Relaxed structures: Co2HfSi2

In Co2HfSi2, one Co atom in 10 was replaced by Cu, Zn or Pt. All runs used one cell of 25 atoms, in which the atoms and the lattice relaxed.

Co2HfSi2 (I4/mmm), relaxed in vdW-DF2 (VASP):
{"group": "I4/mmm", "cell": {"a": 3.796, "c": 9.742}, "sites": [["Co", "4d", 0, 0.5, 0.25], ["Hf", "2a", 0, 0, 0], ["Si", "4e", 0, 0, 0.3794]]}

Cu substituting for Co in Co2HfSi2 (I4/mmm), 1 in 10, relaxed in r2SCAN (our DFT code):
{"group": "I-4", "cell": {"a": 8.289, "c": 9.584}, "sites": [["Co", "2c", 0, 0.5, 0.25], ["Co", "8g", 0.0995, 0.2003, 0.7485], ["Co", "8g", 0.1008, 0.2004, 0.2514], ["Cu", "2d", 0, 0.5, 0.75], ["Hf", "2a", 0, 0, 0], ["Hf", "8g", 0.0998, 0.7002, 0.4975], ["Si", "4e", 0, 0, 0.378], ["Si", "8g", 0.0995, 0.7012, 0.123], ["Si", "8g", 0.1017, 0.7049, 0.8817]]}

Cu substituting for Co in Co2HfSi2 (I4/mmm), 1 in 10, relaxed in PBEsol (our DFT code):
{"group": "I-4", "cell": {"a": 8.268, "c": 9.563}, "sites": [["Co", "2c", 0, 0.5, 0.25], ["Co", "8g", 0.0993, 0.2006, 0.7484], ["Co", "8g", 0.1009, 0.2004, 0.2515], ["Cu", "2d", 0, 0.5, 0.75], ["Hf", "2a", 0, 0, 0], ["Hf", "8g", 0.0998, 0.7003, 0.4976], ["Si", "4e", 0, 0, 0.3782], ["Si", "8g", 0.0995, 0.7013, 0.1229], ["Si", "8g", 0.1017, 0.7049, 0.8819]]}

Cu substituting for Co in Co2HfSi2 (I4/mmm), 1 in 10, relaxed in vdW-DF2 (VASP):
{"group": "I-4", "cell": {"a": 8.516, "c": 9.767}, "sites": [["Co", "2c", 0, 0.5, 0.25], ["Co", "8g", 0.0993, 0.2001, 0.748], ["Co", "8g", 0.1011, 0.2006, 0.2518], ["Cu", "2d", 0, 0.5, 0.75], ["Hf", "2a", 0, 0, 0], ["Hf", "8g", 0.1, 0.7004, 0.4966], ["Si", "4e", 0, 0, 0.379], ["Si", "8g", 0.0994, 0.7016, 0.1222], ["Si", "8g", 0.1017, 0.7052, 0.8829]]}

Cu substituting for Co in Co2HfSi2 (I4/mmm), 1 in 10, relaxed in HSE06 (our DFT code):
{"group": "I-4", "cell": {"a": 8.294, "c": 9.519}, "sites": [["Co", "2c", 0, 0.5, 0.25], ["Co", "8g", 0.1003, 0.1988, 0.7485], ["Co", "8g", 0.1012, 0.2007, 0.2517], ["Cu", "2d", 0, 0.5, 0.75], ["Hf", "2a", 0, 0, 0], ["Hf", "8g", 0.0995, 0.7002, 0.4975], ["Si", "4e", 0, 0, 0.3762], ["Si", "8g", 0.099, 0.7011, 0.1243], ["Si", "8g", 0.1017, 0.7054, 0.8801]]}

Zn substituting for Co in Co2HfSi2 (I4/mmm), 1 in 10, relaxed in r2SCAN (our DFT code):
{"group": "I-4", "cell": {"a": 8.301, "c": 9.621}, "sites": [["Co", "2c", 0, 0.5, 0.25], ["Co", "8g", 0.0985, 0.2017, 0.7472], ["Co", "8g", 0.1011, 0.2005, 0.2526], ["Hf", "2a", 0, 0, 0], ["Hf", "8g", 0.0989, 0.6996, 0.496], ["Si", "4e", 0, 0, 0.378], ["Si", "8g", 0.0995, 0.7027, 0.1247], ["Si", "8g", 0.1034, 0.7094, 0.8846], ["Zn", "2d", 0, 0.5, 0.75]]}

Zn substituting for Co in Co2HfSi2 (I4/mmm), 1 in 10, relaxed in PBEsol (our DFT code):
{"group": "I-4", "cell": {"a": 8.278, "c": 9.604}, "sites": [["Co", "2c", 0, 0.5, 0.25], ["Co", "8g", 0.0982, 0.2022, 0.7471], ["Co", "8g", 0.1011, 0.2005, 0.2528], ["Hf", "2a", 0, 0, 0], ["Hf", "8g", 0.099, 0.6997, 0.4959], ["Si", "4e", 0, 0, 0.3783], ["Si", "8g", 0.0994, 0.7029, 0.1247], ["Si", "8g", 0.1034, 0.7095, 0.885], ["Zn", "2d", 0, 0.5, 0.75]]}

Zn substituting for Co in Co2HfSi2 (I4/mmm), 1 in 10, relaxed in vdW-DF2 (VASP):
{"group": "I-4", "cell": {"a": 8.523, "c": 9.821}, "sites": [["Co", "2c", 0, 0.5, 0.25], ["Co", "8g", 0.0981, 0.2021, 0.7467], ["Co", "8g", 0.1012, 0.2006, 0.253], ["Hf", "2a", 0, 0, 0], ["Hf", "8g", 0.0991, 0.7, 0.4944], ["Si", "4e", 0, 0, 0.3792], ["Si", "8g", 0.0996, 0.7031, 0.1242], ["Si", "8g", 0.1033, 0.7099, 0.8864], ["Zn", "2d", 0, 0.5, 0.75]]}

Zn substituting for Co in Co2HfSi2 (I4/mmm), 1 in 10, relaxed in HSE06 (our DFT code):
{"group": "I-4", "cell": {"a": 8.296, "c": 9.578}, "sites": [["Co", "2c", 0, 0.5, 0.25], ["Co", "8g", 0.0993, 0.2011, 0.7471], ["Co", "8g", 0.1014, 0.2006, 0.2529], ["Hf", "2a", 0, 0, 0], ["Hf", "8g", 0.0988, 0.6998, 0.4957], ["Si", "4e", 0, 0, 0.3765], ["Si", "8g", 0.0992, 0.7027, 0.126], ["Si", "8g", 0.1035, 0.7105, 0.8839], ["Zn", "2d", 0, 0.5, 0.75]]}

Pt substituting for Co in Co2HfSi2 (I4/mmm), 1 in 10, relaxed in r2SCAN (our DFT code):
{"group": "I-4", "cell": {"a": 8.311, "c": 9.65}, "sites": [["Co", "2c", 0, 0.5, 0.25], ["Co", "8g", 0.0979, 0.2006, 0.2518], ["Co", "8g", 0.1007, 0.1985, 0.7492], ["Hf", "2a", 0, 0, 0], ["Hf", "8g", 0.0991, 0.7011, 0.4973], ["Pt", "2d", 0, 0.5, 0.75], ["Si", "4e", 0, 0, 0.3792], ["Si", "8g", 0.1002, 0.6998, 0.1226], ["Si", "8g", 0.105, 0.7115, 0.8832]]}

Pt substituting for Co in Co2HfSi2 (I4/mmm), 1 in 10, relaxed in PBEsol (our DFT code):
{"group": "I-4", "cell": {"a": 8.291, "c": 9.624}, "sites": [["Co", "2c", 0, 0.5, 0.25], ["Co", "8g", 0.0977, 0.2006, 0.2521], ["Co", "8g", 0.1005, 0.1988, 0.7491], ["Hf", "2a", 0, 0, 0], ["Hf", "8g", 0.0989, 0.7006, 0.4977], ["Pt", "2d", 0, 0.5, 0.75], ["Si", "4e", 0, 0, 0.3794], ["Si", "8g", 0.1002, 0.6999, 0.1225], ["Si", "8g", 0.1053, 0.7118, 0.8833]]}

Pt substituting for Co in Co2HfSi2 (I4/mmm), 1 in 10, relaxed in vdW-DF2 (VASP):
{"group": "I-4", "cell": {"a": 8.544, "c": 9.828}, "sites": [["Co", "2c", 0, 0.5, 0.25], ["Co", "8g", 0.0975, 0.2008, 0.2521], ["Co", "8g", 0.1009, 0.1982, 0.7492], ["Hf", "2a", 0, 0, 0], ["Hf", "8g", 0.0991, 0.7017, 0.4966], ["Pt", "2d", 0, 0.5, 0.75], ["Si", "4e", 0, 0, 0.3802], ["Si", "8g", 0.1002, 0.6996, 0.1216], ["Si", "8g", 0.1053, 0.7124, 0.8841]]}

Pt substituting for Co in Co2HfSi2 (I4/mmm), 1 in 10, relaxed in HSE06 (our DFT code):
{"group": "I-4", "cell": {"a": 8.303, "c": 9.599}, "sites": [["Co", "2c", 0, 0.5, 0.25], ["Co", "8g", 0.0978, 0.2004, 0.2518], ["Co", "8g", 0.1007, 0.1986, 0.7492], ["Hf", "2a", 0, 0, 0], ["Hf", "8g", 0.0988, 0.701, 0.4977], ["Pt", "2d", 0, 0.5, 0.75], ["Si", "4e", 0, 0, 0.3778], ["Si", "8g", 0.1002, 0.6998, 0.1241], ["Si", "8g", 0.1051, 0.7118, 0.8823]]}
